Relaxed structures: Mo2Ir5Pt

One point defect at a time was put into Mo2Ir5Pt: Mo vacancy (site 1 of 2); Ir vacancy (site 2 of 3); Pt-on-Ir antisite (site 3 of 3). The perfect cell has 32 atoms. Its lattice was held, and the atoms relaxed.

Mo2Ir5Pt (Amm2), relaxed in r2SCAN+SOC:
{"group": "Amm2", "cell": {"a": 4.406, "b": 5.528, "c": 9.531}, "sites": [["Ir", "2a", 0, 0, 0.5006], ["Ir", "4d", 0, 0.2477, 0.7522], ["Ir", "4e", 0.5, 0.2469, 0.4198], ["Mo", "2a", 0, 0, 0.9996], ["Mo", "2b", 0.5, 0, 0.6708], ["Pt", "2b", 0.5, 0, 0.1674]]}

A neutral Mo vacancy (site 1 of 2) in Mo2Ir5Pt (Amm2), 32-atom cell, relaxed in r2SCAN:
{"group": "Cmm2", "cell": {"a": 8.814, "b": 11.055, "c": 9.531}, "sites": [["Ir", "2a", 0, 0, 0.4992], ["Ir", "2b", 0, 0.5, 0.4986], ["Ir", "4e", 0, 0.1237, 0.2461], ["Ir", "4e", 0, 0.1264, 0.7475], ["Ir", "4e", 0, 0.2501, 0.9996], ["Ir", "4e", 0, 0.3752, 0.7482], ["Ir", "4e", 0, 0.3758, 0.2473], ["Ir", "8f", 0.2486, 0.3746, 0.08], ["Ir", "8f", 0.2492, 0.3761, 0.5811], ["Mo", "2b", 0, 0.5, 0.9999], ["Mo", "4c", 0.25, 0.25, 0.8335], ["Mo", "4d", 0.2484, 0, 0.327], ["Mo", "4e", 0, 0.2465, 0.5006], ["Pt", "4c", 0.25, 0.25, 0.3314], ["Pt", "4d", 0.2472, 0, 0.833]]}

A neutral Mo vacancy (site 1 of 2) in Mo2Ir5Pt (Amm2), 32-atom cell, relaxed in PBEsol:
{"group": "Cmm2", "cell": {"a": 8.775, "b": 11.007, "c": 9.494}, "sites": [["Ir", "2a", 0, 0, 0.499], ["Ir", "2b", 0, 0.5, 0.4984], ["Ir", "4e", 0, 0.1237, 0.246], ["Ir", "4e", 0, 0.1263, 0.7477], ["Ir", "4e", 0, 0.25, 0.9994], ["Ir", "4e", 0, 0.3752, 0.7481], ["Ir", "4e", 0, 0.3757, 0.2472], ["Ir", "8f", 0.2488, 0.3748, 0.0801], ["Ir", "8f", 0.2492, 0.376, 0.5812], ["Mo", "2b", 0, 0.5, 0.9996], ["Mo", "4c", 0.25, 0.25, 0.8336], ["Mo", "4d", 0.2486, 0, 0.3275], ["Mo", "4e", 0, 0.2467, 0.5002], ["Pt", "4c", 0.25, 0.25, 0.3314], ["Pt", "4d", 0.2474, 0, 0.833]]}

A neutral Mo vacancy (site 1 of 2) in Mo2Ir5Pt (Amm2), 32-atom cell, relaxed in r2SCAN+SOC:
{"group": "Cmm2", "cell": {"a": 8.812, "b": 11.057, "c": 9.531}, "sites": [["Ir", "2a", 0, 0, 0.4991], ["Ir", "2b", 0, 0.5, 0.4986], ["Ir", "4e", 0, 0.1237, 0.2459], ["Ir", "4e", 0, 0.1263, 0.7478], ["Ir", "4e", 0, 0.25, 0.9993], ["Ir", "4e", 0, 0.3753, 0.7481], ["Ir", "4e", 0, 0.3756, 0.2472], ["Ir", "8f", 0.2487, 0.3746, 0.0802], ["Ir", "8f", 0.2493, 0.3761, 0.5813], ["Mo", "2b", 0, 0.5, 0.9998], ["Mo", "4c", 0.25, 0.25, 0.8334], ["Mo", "4d", 0.2484, 0, 0.3271], ["Mo", "4e", 0, 0.2466, 0.5004], ["Pt", "4c", 0.25, 0.25, 0.3314], ["Pt", "4d", 0.2473, 0, 0.8331]]}

A neutral Ir vacancy (site 2 of 3) in Mo2Ir5Pt (Amm2), 32-atom cell, relaxed in r2SCAN:
31
Lattice="-4.4068 5.5273 0 4.4068 5.5273 0 0 0 -9.5305" pbc="T T T"
Mo 0 0.034 -9.523
Ir 0 2.776 -9.525
Mo 0 5.524 -9.515
Ir 0 8.291 -9.513
Mo -2.16 2.742 -7.865
Mo 2.16 2.742 -7.865
Pt -2.256 5.571 -7.92
Pt 2.256 5.571 -7.92
Ir 0 4.127 -7.113
Ir 0 6.908 -7.125
Ir 0 9.644 -7.131
Ir -2.23 6.914 -5.575
Ir 2.23 6.914 -5.575
Ir -2.24 4.177 -5.546
Ir 2.24 4.177 -5.546
Mo 0 2.724 -4.874
Ir 0 5.495 -4.76
Mo 0 8.259 -4.771
Ir 0 11.048 -4.756
Pt -2.197 2.758 -3.175
Pt 2.197 2.758 -3.175
Mo -2.205 5.528 -3.132
Mo 2.205 5.528 -3.132
Ir 0 1.36 -2.354
Ir 0 4.142 -2.389
Ir 0 6.893 -2.364
Ir 0 9.685 -2.336
Ir -2.194 4.139 -0.755
Ir 2.194 4.139 -0.755
Ir -2.211 6.928 -0.744
Ir 2.211 6.928 -0.744

A neutral Ir vacancy (site 2 of 3) in Mo2Ir5Pt (Amm2), 32-atom cell, relaxed in PBEsol:
31
Lattice="-4.3876 5.5033 0 4.3876 5.5033 0 0 0 -9.494" pbc="T T T"
Mo 0 0.033 -9.48
Ir 0 2.764 -9.488
Mo 0 5.499 -9.477
Ir 0 8.255 -9.475
Pt -2.241 5.545 -7.889
Pt 2.241 5.545 -7.889
Mo -2.152 2.729 -7.841
Mo 2.152 2.729 -7.841
Ir 0 4.113 -7.089
Ir 0 6.88 -7.1
Ir 0 9.606 -7.102
Ir -2.216 6.883 -5.55
Ir 2.216 6.883 -5.55
Ir -2.225 4.153 -5.526
Ir 2.225 4.153 -5.526
Mo 0 2.714 -4.843
Ir 0 5.473 -4.74
Mo 0 8.226 -4.749
Ir 0 11 -4.739
Pt -2.188 2.747 -3.162
Pt 2.188 2.747 -3.162
Mo -2.196 5.505 -3.125
Mo 2.196 5.505 -3.125
Ir 0 4.124 -2.376
Ir 0 6.864 -2.353
Ir 0 1.356 -2.348
Ir 0 9.643 -2.33
Ir -2.186 4.121 -0.753
Ir 2.186 4.121 -0.753
Ir -2.201 6.896 -0.744
Ir 2.201 6.896 -0.744

A neutral Ir vacancy (site 2 of 3) in Mo2Ir5Pt (Amm2), 32-atom cell, relaxed in r2SCAN+SOC:
31
Lattice="-4.4061 5.5284 0 4.4061 5.5284 0 0 0 -9.5312" pbc="T T T"
Mo 0 0.034 -9.517
Ir 0 2.778 -9.528
Mo 0 5.523 -9.514
Ir 0 8.293 -9.512
Mo -2.159 2.741 -7.867
Mo 2.159 2.741 -7.867
Pt -2.253 5.571 -7.92
Pt 2.253 5.571 -7.92
Ir 0 4.131 -7.115
Ir 0 6.909 -7.126
Ir 0 9.645 -7.132
Ir -2.228 6.916 -5.574
Ir 2.228 6.916 -5.574
Ir -2.238 4.177 -5.547
Ir 2.238 4.177 -5.547
Mo 0 2.725 -4.873
Ir 0 5.496 -4.759
Mo 0 8.261 -4.77
Ir 0 11.049 -4.755
Pt -2.197 2.76 -3.176
Pt 2.197 2.76 -3.176
Mo -2.205 5.529 -3.133
Mo 2.205 5.529 -3.133
Ir 0 1.362 -2.355
Ir 0 4.142 -2.388
Ir 0 6.895 -2.364
Ir 0 9.686 -2.336
Ir -2.195 4.14 -0.757
Ir 2.195 4.14 -0.757
Ir -2.21 6.929 -0.745
Ir 2.21 6.929 -0.745

A neutral Pt-on-Ir antisite (site 3 of 3) in Mo2Ir5Pt (Amm2), 32-atom cell, relaxed in r2SCAN:
32
Lattice="-4.4068 5.5273 0 4.4068 5.5273 0 0 0 -9.5305" pbc="T T T"
Ir 0.001 2.761 -9.526
Ir -0.001 8.288 -9.526
Pt -2.203 5.537 -7.952
Mo 2.203 2.771 -7.91
Pt 2.203 5.543 -7.94
Mo 2.203 8.288 -7.911
Ir 0.009 1.386 -7.115
Ir 0.015 4.121 -7.139
Ir -0.009 6.913 -7.115
Ir -0.015 9.649 -7.139
Pt -2.203 4.158 -5.518
Ir 2.203 4.157 -5.529
Ir -2.203 6.903 -5.528
Ir 2.203 6.881 -5.548
Mo 0.016 2.757 -4.765
Ir 0.023 5.54 -4.756
Ir 4.384 5.54 -4.756
Mo -0.016 8.284 -4.765
Pt 2.203 2.766 -3.164
Pt 2.203 8.282 -3.152
Mo -2.203 5.538 -3.127
Mo 2.203 5.532 -3.135
Ir -0.001 1.372 -2.36
Ir -0.006 4.162 -2.367
Ir 0.001 6.9 -2.36
Ir 0.006 9.689 -2.367
Ir -2.203 4.126 -0.762
Ir 2.203 4.129 -0.766
Ir -2.203 6.924 -0.768
Ir 2.203 6.929 -0.758
Mo 0.001 5.524 -0.007
Mo -0.001 11.051 -0.007

A neutral Pt-on-Ir antisite (site 3 of 3) in Mo2Ir5Pt (Amm2), 32-atom cell, relaxed in PBEsol:
32
Lattice="-4.3876 5.5033 0 4.3876 5.5033 0 0 0 -9.494" pbc="T T T"
Ir 0.001 2.75 -9.488
Ir -0.001 8.253 -9.488
Mo 2.194 2.757 -7.882
Pt -2.194 5.512 -7.921
Pt 2.194 5.517 -7.908
Mo 2.194 8.252 -7.884
Ir 0.007 1.38 -7.089
Ir 0.014 4.106 -7.11
Ir -0.007 6.884 -7.089
Ir -0.014 9.609 -7.11
Pt -2.194 4.138 -5.501
Ir 2.194 4.137 -5.509
Ir -2.194 6.874 -5.509
Ir 2.194 6.854 -5.525
Mo 0.015 2.746 -4.744
Ir 0.02 5.514 -4.736
Ir 4.368 5.514 -4.736
Mo -0.015 8.249 -4.744
Pt 2.194 2.753 -3.152
Mo -2.194 5.513 -3.119
Mo 2.194 5.508 -3.126
Pt 2.194 8.247 -3.141
Ir -0.001 1.367 -2.351
Ir -0.005 4.142 -2.357
Ir 0.001 6.87 -2.351
Ir 0.005 9.645 -2.357
Ir -2.194 4.111 -0.761
Ir 2.194 4.113 -0.764
Ir -2.194 6.892 -0.766
Ir 2.194 6.897 -0.758
Mo 0.001 5.5 -0.003
Mo -0.001 11.004 -0.003

A neutral Pt-on-Ir antisite (site 3 of 3) in Mo2Ir5Pt (Amm2), 32-atom cell, relaxed in r2SCAN+SOC:
32
Lattice="-4.4061 5.5284 0 4.4061 5.5284 0 0 0 -9.5312" pbc="T T T"
Ir 0.001 2.762 -9.527
Ir -0.001 8.29 -9.527
Pt -2.203 5.538 -7.953
Mo 2.203 2.771 -7.911
Pt 2.203 5.544 -7.939
Mo 2.203 8.29 -7.912
Ir 0.009 1.387 -7.116
Ir 0.014 4.122 -7.139
Ir -0.009 6.915 -7.116
Ir -0.014 9.651 -7.139
Pt -2.203 4.158 -5.519
Ir 2.203 4.157 -5.529
Ir -2.203 6.905 -5.528
Ir 2.203 6.883 -5.548
Mo 0.015 2.758 -4.765
Ir 0.022 5.54 -4.756
Ir 4.384 5.54 -4.756
Mo -0.015 8.286 -4.765
Pt 2.203 2.766 -3.165
Pt 2.203 8.284 -3.152
Mo -2.203 5.539 -3.129
Mo 2.203 5.533 -3.136
Ir -0.001 1.372 -2.36
Ir -0.006 4.162 -2.367
Ir 0.001 6.9 -2.36
Ir 0.006 9.69 -2.367
Ir -2.203 4.128 -0.763
Ir 2.203 4.13 -0.767
Ir -2.203 6.926 -0.768
Ir 2.203 6.931 -0.76
Mo 0.001 5.525 -0.005
Mo -0.001 11.053 -0.005
